Relaxed structures: Al4SiC4

A uniaxial stress strained Al4SiC4 along [1-100]. Positive strain is tensile. The atoms and the rest of the lattice relaxed, so that the only stress is the imposed one.

Al4SiC4 (P63mc), relaxed in AM05 (VASP):
{"group": "P6_3mc", "cell": {"a": 3.277, "c": 21.692}, "sites": [["Al", "2a", 0, 0, 0.4974], ["Al", "2b", "1/3", "2/3", 0.0824], ["Al", "2b", "1/3", "2/3", 0.3008], ["Al", "2b", "1/3", "2/3", 0.893], ["C", "2a", 0, 0, 0.0975], ["C", "2a", 0, 0, 0.3461], ["C", "2b", "1/3", "2/3", 0.2103], ["C", "2b", "1/3", "2/3", 0.9812], ["Si", "2a", 0, 0, 0.1833]]}

Al4SiC4 (P63mc), relaxed in MS2 (GPAW):
{"group": "P6_3mc", "cell": {"a": 3.275, "c": 21.757}, "sites": [["Al", "2a", 0, 0, 0.4972], ["Al", "2b", "1/3", "2/3", 0.0821], ["Al", "2b", "1/3", "2/3", 0.301], ["Al", "2b", "1/3", "2/3", 0.8929], ["C", "2a", 0, 0, 0.0976], ["C", "2a", 0, 0, 0.3462], ["C", "2b", "1/3", "2/3", 0.2107], ["C", "2b", "1/3", "2/3", 0.9808], ["Si", "2a", 0, 0, 0.1834]]}

Al4SiC4 (P63mc), relaxed in PBE0 (our DFT code):
{"group": "P6_3mc", "cell": {"a": 3.27, "c": 21.663}, "sites": [["Al", "2a", 0, 0, 0.4974], ["Al", "2b", "1/3", "2/3", 0.0824], ["Al", "2b", "1/3", "2/3", 0.3008], ["Al", "2b", "1/3", "2/3", 0.8929], ["C", "2a", 0, 0, 0.0975], ["C", "2a", 0, 0, 0.3461], ["C", "2b", "1/3", "2/3", 0.2105], ["C", "2b", "1/3", "2/3", 0.9809], ["Si", "2a", 0, 0, 0.1833]]}

Al4SiC4 (P63mc), +1% uniaxial strain along [1-100], relaxed in HSE06 (our DFT code):
{"group": "Cmc2_1", "cell": {"a": 3.261, "b": 5.721, "c": 21.647}, "sites": [["Al", "4a", 0, 0.0013, 0.5026], ["Al", "4a", 0, 0.3325, 0.4176], ["Al", "4a", 0, 0.3339, 0.6071], ["Al", "4a", 0, 0.335, 0.1992], ["C", "4a", 0, 0.0007, 0.1538], ["C", "4a", 0, 0.0011, 0.4026], ["C", "4a", 0, 0.3328, 0.519], ["C", "4a", 0, 0.3333, 0.2896], ["Si", "4a", 0, 0.0004, 0.3167]]}

Al4SiC4 (P63mc), +1% uniaxial strain along [1-100], relaxed in PBEsol (our DFT code):
{"group": "Cmc2_1", "cell": {"a": 3.266, "b": 5.732, "c": 21.688}, "sites": [["Al", "4a", 0, 0.0013, 0.5027], ["Al", "4a", 0, 0.3324, 0.4175], ["Al", "4a", 0, 0.3338, 0.607], ["Al", "4a", 0, 0.3349, 0.1992], ["C", "4a", 0, 0.0007, 0.1538], ["C", "4a", 0, 0.001, 0.4026], ["C", "4a", 0, 0.3327, 0.5188], ["C", "4a", 0, 0.3332, 0.2897], ["Si", "4a", 0, 0.0003, 0.3166]]}

Al4SiC4 (P63mc), +1% uniaxial strain along [1-100], relaxed in r2SCAN (our DFT code):
{"group": "Cmc2_1", "cell": {"a": 3.266, "b": 5.731, "c": 21.668}, "sites": [["Al", "4a", 0, 0.0014, 0.5026], ["Al", "4a", 0, 0.3326, 0.4177], ["Al", "4a", 0, 0.3339, 0.607], ["Al", "4a", 0, 0.3351, 0.1991], ["C", "4a", 0, 0.0007, 0.1538], ["C", "4a", 0, 0.0011, 0.4027], ["C", "4a", 0, 0.3329, 0.5189], ["C", "4a", 0, 0.3335, 0.2895], ["Si", "4a", 0, 0.0004, 0.3168]]}

Al4SiC4 (P63mc), +1% uniaxial strain along [1-100], relaxed in AM05 (VASP):
{"group": "Cmc2_1", "cell": {"a": 3.266, "b": 5.732, "c": 21.671}, "sites": [["Al", "4a", 0, 0.0012, 0.5026], ["Al", "4a", 0, 0.3323, 0.4176], ["Al", "4a", 0, 0.3338, 0.607], ["Al", "4a", 0, 0.3348, 0.1992], ["C", "4a", 0, 0.0007, 0.1538], ["C", "4a", 0, 0.001, 0.4026], ["C", "4a", 0, 0.3326, 0.5187], ["C", "4a", 0, 0.3331, 0.2898], ["Si", "4a", 0, 0.0003, 0.3167]]}

Al4SiC4 (P63mc), +1% uniaxial strain along [1-100], relaxed in MS2 (GPAW):
{"group": "Cmc2_1", "cell": {"a": 3.265, "b": 5.73, "c": 21.735}, "sites": [["Al", "4a", 0, 0.0014, 0.5028], ["Al", "4a", 0, 0.3325, 0.4179], ["Al", "4a", 0, 0.3339, 0.607], ["Al", "4a", 0, 0.335, 0.199], ["C", "4a", 0, 0.0007, 0.1538], ["C", "4a", 0, 0.0011, 0.4025], ["C", "4a", 0, 0.3329, 0.519], ["C", "4a", 0, 0.3334, 0.2894], ["Si", "4a", 0, 0.0004, 0.3166]]}

Al4SiC4 (P63mc), +1% uniaxial strain along [1-100], relaxed in PBE0 (our DFT code):
{"group": "Cmc2_1", "cell": {"a": 3.26, "b": 5.72, "c": 21.642}, "sites": [["Al", "4a", 0, 0.0013, 0.5026], ["Al", "4a", 0, 0.3325, 0.4176], ["Al", "4a", 0, 0.3339, 0.6071], ["Al", "4a", 0, 0.3349, 0.1992], ["C", "4a", 0, 0.0007, 0.1538], ["C", "4a", 0, 0.0011, 0.4026], ["C", "4a", 0, 0.3328, 0.519], ["C", "4a", 0, 0.3333, 0.2895], ["Si", "4a", 0, 0.0004, 0.3167]]}

Al4SiC4 (P63mc), +2% uniaxial strain along [1-100], relaxed in HSE06 (our DFT code):
{"group": "Cmc2_1", "cell": {"a": 3.251, "b": 5.778, "c": 21.626}, "sites": [["Al", "4a", 0, 0.0028, 0.5026], ["Al", "4a", 0, 0.3319, 0.4175], ["Al", "4a", 0, 0.3347, 0.607], ["Al", "4a", 0, 0.3368, 0.1991], ["C", "4a", 0, 0.0014, 0.1538], ["C", "4a", 0, 0.0023, 0.4027], ["C", "4a", 0, 0.3325, 0.5188], ["C", "4a", 0, 0.3337, 0.2896], ["Si", "4a", 0, 0.001, 0.3167]]}

Al4SiC4 (P63mc), +2% uniaxial strain along [1-100], relaxed in PBEsol (our DFT code):
{"group": "Cmc2_1", "cell": {"a": 3.257, "b": 5.789, "c": 21.666}, "sites": [["Al", "4a", 0, 0.0027, 0.5027], ["Al", "4a", 0, 0.3317, 0.4175], ["Al", "4a", 0, 0.3345, 0.607], ["Al", "4a", 0, 0.3366, 0.1992], ["C", "4a", 0, 0.0014, 0.1538], ["C", "4a", 0, 0.0022, 0.4027], ["C", "4a", 0, 0.3323, 0.5187], ["C", "4a", 0, 0.3334, 0.2898], ["Si", "4a", 0, 0.0008, 0.3167]]}

Al4SiC4 (P63mc), +2% uniaxial strain along [1-100], relaxed in r2SCAN (our DFT code):
{"group": "Cmc2_1", "cell": {"a": 3.257, "b": 5.788, "c": 21.647}, "sites": [["Al", "4a", 0, 0.0028, 0.5026], ["Al", "4a", 0, 0.332, 0.4177], ["Al", "4a", 0, 0.3348, 0.607], ["Al", "4a", 0, 0.3371, 0.199], ["C", "4a", 0, 0.0015, 0.1537], ["C", "4a", 0, 0.0023, 0.4028], ["C", "4a", 0, 0.3326, 0.5188], ["C", "4a", 0, 0.334, 0.2895], ["Si", "4a", 0, 0.001, 0.3169]]}

Al4SiC4 (P63mc), +2% uniaxial strain along [1-100], relaxed in AM05 (VASP):
{"group": "Cmc2_1", "cell": {"a": 3.256, "b": 5.789, "c": 21.649}, "sites": [["Al", "4a", 0, 0.0026, 0.5026], ["Al", "4a", 0, 0.3316, 0.4175], ["Al", "4a", 0, 0.3344, 0.607], ["Al", "4a", 0, 0.3365, 0.1991], ["C", "4a", 0, 0.0014, 0.1538], ["C", "4a", 0, 0.0021, 0.4027], ["C", "4a", 0, 0.3322, 0.5186], ["C", "4a", 0, 0.3332, 0.2899], ["Si", "4a", 0, 0.0007, 0.3167]]}

Al4SiC4 (P63mc), +2% uniaxial strain along [1-100], relaxed in MS2 (GPAW):
{"group": "Cmc2_1", "cell": {"a": 3.256, "b": 5.787, "c": 21.712}, "sites": [["Al", "4a", 0, 0.003, 0.5028], ["Al", "4a", 0, 0.3319, 0.4179], ["Al", "4a", 0, 0.3348, 0.607], ["Al", "4a", 0, 0.337, 0.199], ["C", "4a", 0, 0.0015, 0.1537], ["C", "4a", 0, 0.0023, 0.4026], ["C", "4a", 0, 0.3327, 0.5189], ["C", "4a", 0, 0.3338, 0.2894], ["Si", "4a", 0, 0.0011, 0.3166]]}

Al4SiC4 (P63mc), +2% uniaxial strain along [1-100], relaxed in PBE0 (our DFT code):
{"group": "Cmc2_1", "cell": {"a": 3.25, "b": 5.776, "c": 21.62}, "sites": [["Al", "4a", 0, 0.0028, 0.5026], ["Al", "4a", 0, 0.3319, 0.4176], ["Al", "4a", 0, 0.3347, 0.607], ["Al", "4a", 0, 0.3368, 0.1991], ["C", "4a", 0, 0.0014, 0.1538], ["C", "4a", 0, 0.0022, 0.4026], ["C", "4a", 0, 0.3325, 0.5189], ["C", "4a", 0, 0.3336, 0.2896], ["Si", "4a", 0, 0.0009, 0.3167]]}

Al4SiC4 (P63mc), +3% uniaxial strain along [1-100], relaxed in HSE06 (our DFT code):
{"group": "Cmc2_1", "cell": {"a": 3.243, "b": 5.835, "c": 21.604}, "sites": [["Al", "4a", 0, 0.0044, 0.5025], ["Al", "4a", 0, 0.3316, 0.4175], ["Al", "4a", 0, 0.3357, 0.607], ["Al", "4a", 0, 0.339, 0.1991], ["C", "4a", 0, 0.0022, 0.1538], ["C", "4a", 0, 0.0036, 0.4027], ["C", "4a", 0, 0.3325, 0.5187], ["C", "4a", 0, 0.3343, 0.2897], ["Si", "4a", 0, 0.0017, 0.3168]]}

Al4SiC4 (P63mc), +3% uniaxial strain along [1-100], relaxed in PBEsol (our DFT code):
{"group": "Cmc2_1", "cell": {"a": 3.248, "b": 5.846, "c": 21.643}, "sites": [["Al", "4a", 0, 0.0043, 0.5027], ["Al", "4a", 0, 0.3313, 0.4175], ["Al", "4a", 0, 0.3354, 0.607], ["Al", "4a", 0, 0.3387, 0.1992], ["C", "4a", 0, 0.0022, 0.1538], ["C", "4a", 0, 0.0035, 0.4028], ["C", "4a", 0, 0.3322, 0.5185], ["C", "4a", 0, 0.3339, 0.2899], ["Si", "4a", 0, 0.0014, 0.3167]]}

Al4SiC4 (P63mc), +3% uniaxial strain along [1-100], relaxed in r2SCAN (our DFT code):
{"group": "Cmc2_1", "cell": {"a": 3.249, "b": 5.844, "c": 21.625}, "sites": [["Al", "4a", 0, 0.0044, 0.5026], ["Al", "4a", 0, 0.3318, 0.4177], ["Al", "4a", 0, 0.3358, 0.607], ["Al", "4a", 0, 0.3393, 0.199], ["C", "4a", 0, 0.0024, 0.1537], ["C", "4a", 0, 0.0037, 0.4029], ["C", "4a", 0, 0.3327, 0.5187], ["C", "4a", 0, 0.3348, 0.2896], ["Si", "4a", 0, 0.0018, 0.3169]]}

Al4SiC4 (P63mc), +3% uniaxial strain along [1-100], relaxed in AM05 (VASP):
{"group": "Cmc2_1", "cell": {"a": 3.247, "b": 5.845, "c": 21.627}, "sites": [["Al", "4a", 0, 0.0041, 0.5026], ["Al", "4a", 0, 0.3312, 0.4175], ["Al", "4a", 0, 0.3354, 0.607], ["Al", "4a", 0, 0.3385, 0.1991], ["C", "4a", 0, 0.0022, 0.1538], ["C", "4a", 0, 0.0034, 0.4028], ["C", "4a", 0, 0.332, 0.5185], ["C", "4a", 0, 0.3336, 0.2899], ["Si", "4a", 0, 0.0013, 0.3167]]}

Al4SiC4 (P63mc), +3% uniaxial strain along [1-100], relaxed in MS2 (GPAW):
{"group": "Cmc2_1", "cell": {"a": 3.247, "b": 5.844, "c": 21.689}, "sites": [["Al", "4a", 0, 0.0047, 0.5027], ["Al", "4a", 0, 0.3317, 0.4179], ["Al", "4a", 0, 0.336, 0.607], ["Al", "4a", 0, 0.3392, 0.199], ["C", "4a", 0, 0.0023, 0.1537], ["C", "4a", 0, 0.0037, 0.4027], ["C", "4a", 0, 0.3327, 0.5188], ["C", "4a", 0, 0.3346, 0.2895], ["Si", "4a", 0, 0.0019, 0.3167]]}

Al4SiC4 (P63mc), +3% uniaxial strain along [1-100], relaxed in PBE0 (our DFT code):
{"group": "Cmc2_1", "cell": {"a": 3.242, "b": 5.833, "c": 21.598}, "sites": [["Al", "4a", 0, 0.0043, 0.5025], ["Al", "4a", 0, 0.3315, 0.4176], ["Al", "4a", 0, 0.3357, 0.607], ["Al", "4a", 0, 0.3389, 0.1991], ["C", "4a", 0, 0.0022, 0.1538], ["C", "4a", 0, 0.0036, 0.4027], ["C", "4a", 0, 0.3324, 0.5187], ["C", "4a", 0, 0.3343, 0.2897], ["Si", "4a", 0, 0.0016, 0.3168]]}

Al4SiC4 (P63mc), +3% uniaxial strain along [1-100], other dimensions held, relaxed in HSE06 (our DFT code):
{"group": "Cmc2_1", "cell": {"a": 3.27, "b": 5.835, "c": 21.668}, "sites": [["Al", "4a", 0, 0.0035, 0.5026], ["Al", "4a", 0, 0.3321, 0.4176], ["Al", "4a", 0, 0.3353, 0.607], ["Al", "4a", 0, 0.3379, 0.1991], ["C", "4a", 0, 0.0017, 0.1538], ["C", "4a", 0, 0.0029, 0.4028], ["C", "4a", 0, 0.3328, 0.5187], ["C", "4a", 0, 0.3344, 0.2897], ["Si", "4a", 0, 0.0014, 0.3169]]}

Al4SiC4 (P63mc), +3% uniaxial strain along [1-100], other dimensions held, relaxed in PBEsol (our DFT code):
{"group": "Cmc2_1", "cell": {"a": 3.277, "b": 5.846, "c": 21.709}, "sites": [["Al", "4a", 0, 0.0034, 0.5027], ["Al", "4a", 0, 0.3319, 0.4175], ["Al", "4a", 0, 0.3351, 0.607], ["Al", "4a", 0, 0.3376, 0.1992], ["C", "4a", 0, 0.0017, 0.1538], ["C", "4a", 0, 0.0028, 0.4028], ["C", "4a", 0, 0.3326, 0.5185], ["C", "4a", 0, 0.334, 0.2899], ["Si", "4a", 0, 0.0012, 0.3168]]}

Al4SiC4 (P63mc), +3% uniaxial strain along [1-100], other dimensions held, relaxed in r2SCAN (our DFT code):
{"group": "Cmc2_1", "cell": {"a": 3.276, "b": 5.844, "c": 21.688}, "sites": [["Al", "4a", 0, 0.0036, 0.5026], ["Al", "4a", 0, 0.3322, 0.4177], ["Al", "4a", 0, 0.3354, 0.6069], ["Al", "4a", 0, 0.3382, 0.199], ["C", "4a", 0, 0.0019, 0.1537], ["C", "4a", 0, 0.003, 0.4029], ["C", "4a", 0, 0.3329, 0.5186], ["C", "4a", 0, 0.3347, 0.2896], ["Si", "4a", 0, 0.0015, 0.317]]}

Al4SiC4 (P63mc), +3% uniaxial strain along [1-100], other dimensions held, relaxed in AM05 (VASP):
{"group": "Cmc2_1", "cell": {"a": 3.277, "b": 5.845, "c": 21.692}, "sites": [["Al", "4a", 0, 0.0033, 0.5026], ["Al", "4a", 0, 0.3318, 0.4175], ["Al", "4a", 0, 0.335, 0.6069], ["Al", "4a", 0, 0.3375, 0.1991], ["C", "4a", 0, 0.0017, 0.1538], ["C", "4a", 0, 0.0027, 0.4028], ["C", "4a", 0, 0.3325, 0.5185], ["C", "4a", 0, 0.3338, 0.2899], ["Si", "4a", 0, 0.0011, 0.3168]]}

Al4SiC4 (P63mc), +3% uniaxial strain along [1-100], other dimensions held, relaxed in MS2 (GPAW):
{"group": "Cmc2_1", "cell": {"a": 3.275, "b": 5.844, "c": 21.757}, "sites": [["Al", "4a", 0, 0.0037, 0.5028], ["Al", "4a", 0, 0.3322, 0.4179], ["Al", "4a", 0, 0.3355, 0.6069], ["Al", "4a", 0, 0.3381, 0.199], ["C", "4a", 0, 0.0018, 0.1537], ["C", "4a", 0, 0.003, 0.4027], ["C", "4a", 0, 0.333, 0.5188], ["C", "4a", 0, 0.3346, 0.2895], ["Si", "4a", 0, 0.0016, 0.3167]]}

Al4SiC4 (P63mc), +3% uniaxial strain along [1-100], other dimensions held, relaxed in PBE0 (our DFT code):
{"group": "Cmc2_1", "cell": {"a": 3.269, "b": 5.833, "c": 21.663}, "sites": [["Al", "4a", 0, 0.0035, 0.5026], ["Al", "4a", 0, 0.3321, 0.4176], ["Al", "4a", 0, 0.3353, 0.607], ["Al", "4a", 0, 0.3379, 0.1991], ["C", "4a", 0, 0.0017, 0.1538], ["C", "4a", 0, 0.0029, 0.4027], ["C", "4a", 0, 0.3328, 0.5187], ["C", "4a", 0, 0.3343, 0.2897], ["Si", "4a", 0, 0.0013, 0.3169]]}
